Relaxed structures: CoPt2NiGe4

A uniaxial stress strained CoPt2NiGe4 along [100]. Positive strain is tensile. Indices refer to the conventional cell of the ordered crystal (Pm). The atoms and the rest of the lattice relaxed, so that the only stress is the imposed one.

CoPt2NiGe4 (Pm), relaxed in PBEsol (VASP):
{"group": "Pm", "cell": {"a": 5.409, "b": 3.574, "c": 6.006, "beta": 90.29}, "sites": [["Co", "1a", 0.0054, 0, 0.8051], ["Ge", "1a", 0.1688, 0, 0.4125], ["Ge", "1a", 0.709, 0, 0.0815], ["Ge", "1b", 0.2881, 0.5, 0.9138], ["Ge", "1b", 0.8316, 0.5, 0.595], ["Ni", "1b", 0.9946, 0.5, 0.1921], ["Pt", "1a", 0.5026, 0, 0.6967], ["Pt", "1b", 0.4998, 0.5, 0.3032]]}

CoPt2NiGe4 (Pm), relaxed in vdW-DF-C09 (SIESTA):
{"group": "Pm", "cell": {"a": 5.48, "b": 3.591, "c": 6.034, "beta": 90.25}, "sites": [["Co", "1a", 0.0061, 0, 0.8071], ["Ge", "1a", 0.1671, 0, 0.4116], ["Ge", "1a", 0.7077, 0, 0.0811], ["Ge", "1b", 0.2899, 0.5, 0.9143], ["Ge", "1b", 0.8327, 0.5, 0.5961], ["Ni", "1b", 0.9942, 0.5, 0.1909], ["Pt", "1a", 0.5029, 0, 0.6944], ["Pt", "1b", 0.4994, 0.5, 0.3044]]}

CoPt2NiGe4 (Pm), -1.6% uniaxial strain along [100], relaxed in r2SCAN (VASP):
{"group": "Pm", "cell": {"a": 5.334, "b": 3.618, "c": 6.084, "beta": 90.21}, "sites": [["Co", "1a", 0.0038, 0, 0.7995], ["Ge", "1a", 0.1709, 0, 0.4144], ["Ge", "1a", 0.7125, 0, 0.082], ["Ge", "1b", 0.285, 0.5, 0.9138], ["Ge", "1b", 0.8297, 0.5, 0.5928], ["Ni", "1b", 0.9963, 0.5, 0.1964], ["Pt", "1a", 0.5016, 0, 0.7021], ["Pt", "1b", 0.5003, 0.5, 0.299]]}

CoPt2NiGe4 (Pm), -1.6% uniaxial strain along [100], relaxed in PBEsol (VASP):
{"group": "Pm", "cell": {"a": 5.323, "b": 3.611, "c": 6.024, "beta": 90.23}, "sites": [["Co", "1a", 0.0058, 0, 0.8028], ["Ge", "1a", 0.1688, 0, 0.4113], ["Ge", "1a", 0.7097, 0, 0.0831], ["Ge", "1b", 0.2874, 0.5, 0.9122], ["Ge", "1b", 0.8315, 0.5, 0.5963], ["Ni", "1b", 0.9945, 0.5, 0.1937], ["Pt", "1a", 0.5032, 0, 0.698], ["Pt", "1b", 0.4991, 0.5, 0.3026]]}

CoPt2NiGe4 (Pm), -1.6% uniaxial strain along [100], relaxed in vdW-DF-C09 (SIESTA):
{"group": "Pm", "cell": {"a": 5.391, "b": 3.623, "c": 6.06, "beta": 90.21}, "sites": [["Co", "1a", 0.0062, 0, 0.8053], ["Ge", "1a", 0.1669, 0, 0.4105], ["Ge", "1a", 0.7084, 0, 0.0828], ["Ge", "1b", 0.2892, 0.5, 0.9128], ["Ge", "1b", 0.833, 0.5, 0.5968], ["Ni", "1b", 0.9942, 0.5, 0.1923], ["Pt", "1a", 0.503, 0, 0.6957], ["Pt", "1b", 0.499, 0.5, 0.3038]]}

CoPt2NiGe4 (Pm), -0.8% uniaxial strain along [100], relaxed in r2SCAN (VASP):
{"group": "Pm", "cell": {"a": 5.377, "b": 3.6, "c": 6.072, "beta": 90.24}, "sites": [["Co", "1a", 0.0035, 0, 0.8011], ["Ge", "1a", 0.1706, 0, 0.4148], ["Ge", "1a", 0.7116, 0, 0.0812], ["Ge", "1b", 0.2859, 0.5, 0.9146], ["Ge", "1b", 0.83, 0.5, 0.5925], ["Ni", "1b", 0.9965, 0.5, 0.1952], ["Pt", "1a", 0.5012, 0, 0.701], ["Pt", "1b", 0.5008, 0.5, 0.2996]]}

CoPt2NiGe4 (Pm), -0.8% uniaxial strain along [100], relaxed in PBEsol (VASP):
{"group": "Pm", "cell": {"a": 5.366, "b": 3.592, "c": 6.014, "beta": 90.26}, "sites": [["Co", "1a", 0.0056, 0, 0.8041], ["Ge", "1a", 0.1687, 0, 0.4119], ["Ge", "1a", 0.7093, 0, 0.0823], ["Ge", "1b", 0.2879, 0.5, 0.913], ["Ge", "1b", 0.8316, 0.5, 0.5957], ["Ni", "1b", 0.9946, 0.5, 0.1928], ["Pt", "1a", 0.5029, 0, 0.6972], ["Pt", "1b", 0.4995, 0.5, 0.303]]}

CoPt2NiGe4 (Pm), -0.8% uniaxial strain along [100], relaxed in vdW-DF-C09 (SIESTA):
{"group": "Pm", "cell": {"a": 5.435, "b": 3.608, "c": 6.046, "beta": 90.23}, "sites": [["Co", "1a", 0.0061, 0, 0.8064], ["Ge", "1a", 0.1671, 0, 0.4109], ["Ge", "1a", 0.7077, 0, 0.0821], ["Ge", "1b", 0.2896, 0.5, 0.9135], ["Ge", "1b", 0.8331, 0.5, 0.5963], ["Ni", "1b", 0.9942, 0.5, 0.1915], ["Pt", "1a", 0.5032, 0, 0.695], ["Pt", "1b", 0.499, 0.5, 0.3043]]}

CoPt2NiGe4 (Pm), +0.8% uniaxial strain along [100], relaxed in r2SCAN (VASP):
{"group": "Pm", "cell": {"a": 5.464, "b": 3.567, "c": 6.05, "beta": 90.28}, "sites": [["Co", "1a", 0.0031, 0, 0.8035], ["Ge", "1a", 0.1704, 0, 0.4158], ["Ge", "1a", 0.7107, 0, 0.0798], ["Ge", "1b", 0.2866, 0.5, 0.916], ["Ge", "1b", 0.8301, 0.5, 0.5917], ["Ni", "1b", 0.9968, 0.5, 0.1935], ["Pt", "1a", 0.5005, 0, 0.6995], ["Pt", "1b", 0.5017, 0.5, 0.3003]]}

CoPt2NiGe4 (Pm), +0.8% uniaxial strain along [100], relaxed in PBEsol (VASP):
{"group": "Pm", "cell": {"a": 5.453, "b": 3.556, "c": 5.997, "beta": 90.32}, "sites": [["Co", "1a", 0.0053, 0, 0.8061], ["Ge", "1a", 0.1689, 0, 0.4132], ["Ge", "1a", 0.7089, 0, 0.0807], ["Ge", "1b", 0.2882, 0.5, 0.9147], ["Ge", "1b", 0.8316, 0.5, 0.5943], ["Ni", "1b", 0.9947, 0.5, 0.1914], ["Pt", "1a", 0.5024, 0, 0.6962], ["Pt", "1b", 0.5001, 0.5, 0.3034]]}

CoPt2NiGe4 (Pm), +0.8% uniaxial strain along [100], relaxed in vdW-DF-C09 (SIESTA):
{"group": "Pm", "cell": {"a": 5.522, "b": 3.565, "c": 6.03, "beta": 90.31}, "sites": [["Co", "1a", 0.006, 0, 0.8083], ["Ge", "1a", 0.1671, 0, 0.4124], ["Ge", "1a", 0.7077, 0, 0.0801], ["Ge", "1b", 0.2898, 0.5, 0.9154], ["Ge", "1b", 0.8326, 0.5, 0.595], ["Ni", "1b", 0.9942, 0.5, 0.1903], ["Pt", "1a", 0.5026, 0, 0.6939], ["Pt", "1b", 0.5, 0.5, 0.3045]]}

CoPt2NiGe4 (Pm), +1.6% uniaxial strain along [100], relaxed in r2SCAN (VASP):
{"group": "Pm", "cell": {"a": 5.507, "b": 3.55, "c": 6.04, "beta": 90.31}, "sites": [["Co", "1a", 0.0029, 0, 0.8046], ["Ge", "1a", 0.1703, 0, 0.4162], ["Ge", "1a", 0.7105, 0, 0.0791], ["Ge", "1b", 0.2869, 0.5, 0.9167], ["Ge", "1b", 0.8302, 0.5, 0.5913], ["Ni", "1b", 0.9969, 0.5, 0.1928], ["Pt", "1a", 0.5001, 0, 0.6989], ["Pt", "1b", 0.5022, 0.5, 0.3005]]}

CoPt2NiGe4 (Pm), +1.6% uniaxial strain along [100], relaxed in PBEsol (VASP):
{"group": "Pm", "cell": {"a": 5.496, "b": 3.537, "c": 5.989, "beta": 90.35}, "sites": [["Co", "1a", 0.0051, 0, 0.807], ["Ge", "1a", 0.169, 0, 0.4138], ["Ge", "1a", 0.7088, 0, 0.0799], ["Ge", "1b", 0.2883, 0.5, 0.9155], ["Ge", "1b", 0.8315, 0.5, 0.5936], ["Ni", "1b", 0.9947, 0.5, 0.1909], ["Pt", "1a", 0.5022, 0, 0.6959], ["Pt", "1b", 0.5004, 0.5, 0.3035]]}

CoPt2NiGe4 (Pm), +1.6% uniaxial strain along [100], relaxed in vdW-DF-C09 (SIESTA):
{"group": "Pm", "cell": {"a": 5.566, "b": 3.548, "c": 6.023, "beta": 90.33}, "sites": [["Co", "1a", 0.0057, 0, 0.8092], ["Ge", "1a", 0.1673, 0, 0.4134], ["Ge", "1a", 0.7077, 0, 0.0792], ["Ge", "1b", 0.2897, 0.5, 0.9162], ["Ge", "1b", 0.8323, 0.5, 0.5943], ["Ni", "1b", 0.9944, 0.5, 0.1896], ["Pt", "1a", 0.5026, 0, 0.6937], ["Pt", "1b", 0.5003, 0.5, 0.3044]]}

CoPt2NiGe4 (Pm), +1.6% uniaxial strain along [100], other dimensions held, relaxed in r2SCAN (VASP):
{"group": "Pm", "cell": {"a": 5.507, "b": 3.582, "c": 6.061, "beta": 90.26}, "sites": [["Co", "1a", 0.0022, 0, 0.8033], ["Ge", "1a", 0.1715, 0, 0.4157], ["Ge", "1a", 0.711, 0, 0.0799], ["Ge", "1b", 0.2864, 0.5, 0.9158], ["Ge", "1b", 0.829, 0.5, 0.5918], ["Ni", "1b", 0.9976, 0.5, 0.1936], ["Pt", "1a", 0.4995, 0, 0.6999], ["Pt", "1b", 0.5028, 0.5, 0.3]]}

CoPt2NiGe4 (Pm), +1.6% uniaxial strain along [100], other dimensions held, relaxed in PBEsol (VASP):
{"group": "Pm", "cell": {"a": 5.496, "b": 3.574, "c": 6.006, "beta": 90.3}, "sites": [["Co", "1a", 0.0045, 0, 0.8059], ["Ge", "1a", 0.17, 0, 0.413], ["Ge", "1a", 0.7092, 0, 0.081], ["Ge", "1b", 0.2879, 0.5, 0.9142], ["Ge", "1b", 0.8304, 0.5, 0.5946], ["Ni", "1b", 0.9954, 0.5, 0.1915], ["Pt", "1a", 0.5017, 0, 0.6966], ["Pt", "1b", 0.5009, 0.5, 0.3031]]}

CoPt2NiGe4 (Pm), +1.6% uniaxial strain along [100], other dimensions held, relaxed in vdW-DF-C09 (SIESTA):
{"group": "Pm", "cell": {"a": 5.566, "b": 3.592, "c": 6.034, "beta": 90.25}, "sites": [["Co", "1a", 0.0052, 0, 0.8077], ["Ge", "1a", 0.1681, 0, 0.4125], ["Ge", "1a", 0.7087, 0, 0.0812], ["Ge", "1b", 0.2889, 0.5, 0.9145], ["Ge", "1b", 0.8318, 0.5, 0.5951], ["Ni", "1b", 0.9944, 0.5, 0.1901], ["Pt", "1a", 0.5024, 0, 0.6947], ["Pt", "1b", 0.5004, 0.5, 0.3042]]}
